Relaxed structures: TaMoN

Hydrostatic pressure was applied to TaMoN. The atoms and the lattice relaxed at each pressure.

TaMoN (P4/nmm), relaxed in BEEF-vdW (VASP):
{"group": "P4/nmm", "origin": 2, "cell": {"a": 3.096, "c": 7.863}, "sites": [["Mo", "2c", 0.25, 0.25, 0.4031], ["N", "2c", 0.25, 0.25, 0.1235], ["Ta", "2c", 0.25, 0.25, 0.8336]]}

TaMoN (P4/nmm), at 1.5 GPa, relaxed in r2SCAN (VASP):
{"group": "P4/nmm", "origin": 2, "cell": {"a": 3.077, "c": 7.816}, "sites": [["Mo", "2c", 0.25, 0.25, 0.403], ["N", "2c", 0.25, 0.25, 0.123], ["Ta", "2c", 0.25, 0.25, 0.8333]]}

TaMoN (P4/nmm), at 1.5 GPa, relaxed in PBEsol (GPAW):
{"group": "P4/nmm", "origin": 2, "cell": {"a": 3.063, "c": 7.734}, "sites": [["Mo", "2c", 0.25, 0.25, 0.4033], ["N", "2c", 0.25, 0.25, 0.125], ["Ta", "2c", 0.25, 0.25, 0.8358]]}

TaMoN (P4/nmm), at 1.5 GPa, relaxed in BEEF-vdW (VASP):
{"group": "P4/nmm", "origin": 2, "cell": {"a": 3.091, "c": 7.848}, "sites": [["Mo", "2c", 0.25, 0.25, 0.4032], ["N", "2c", 0.25, 0.25, 0.1234], ["Ta", "2c", 0.25, 0.25, 0.8336]]}

TaMoN (P4/nmm), at 3 GPa, relaxed in r2SCAN (VASP):
{"group": "P4/nmm", "origin": 2, "cell": {"a": 3.073, "c": 7.802}, "sites": [["Mo", "2c", 0.25, 0.25, 0.403], ["N", "2c", 0.25, 0.25, 0.123], ["Ta", "2c", 0.25, 0.25, 0.8334]]}

TaMoN (P4/nmm), at 3 GPa, relaxed in PBEsol (GPAW):
{"group": "P4/nmm", "origin": 2, "cell": {"a": 3.059, "c": 7.721}, "sites": [["Mo", "2c", 0.25, 0.25, 0.4033], ["N", "2c", 0.25, 0.25, 0.1249], ["Ta", "2c", 0.25, 0.25, 0.8358]]}

TaMoN (P4/nmm), at 3 GPa, relaxed in BEEF-vdW (VASP):
{"group": "P4/nmm", "origin": 2, "cell": {"a": 3.086, "c": 7.833}, "sites": [["Mo", "2c", 0.25, 0.25, 0.4032], ["N", "2c", 0.25, 0.25, 0.1233], ["Ta", "2c", 0.25, 0.25, 0.8337]]}

TaMoN (P4/nmm), at 6 GPa, relaxed in r2SCAN (VASP):
{"group": "P4/nmm", "origin": 2, "cell": {"a": 3.064, "c": 7.775}, "sites": [["Mo", "2c", 0.25, 0.25, 0.4031], ["N", "2c", 0.25, 0.25, 0.1228], ["Ta", "2c", 0.25, 0.25, 0.8334]]}

TaMoN (P4/nmm), at 6 GPa, relaxed in PBEsol (GPAW):
{"group": "P4/nmm", "origin": 2, "cell": {"a": 3.05, "c": 7.695}, "sites": [["Mo", "2c", 0.25, 0.25, 0.4034], ["N", "2c", 0.25, 0.25, 0.1247], ["Ta", "2c", 0.25, 0.25, 0.8358]]}

TaMoN (P4/nmm), at 6 GPa, relaxed in BEEF-vdW (VASP):
{"group": "P4/nmm", "origin": 2, "cell": {"a": 3.077, "c": 7.804}, "sites": [["Mo", "2c", 0.25, 0.25, 0.4032], ["N", "2c", 0.25, 0.25, 0.1232], ["Ta", "2c", 0.25, 0.25, 0.8337]]}
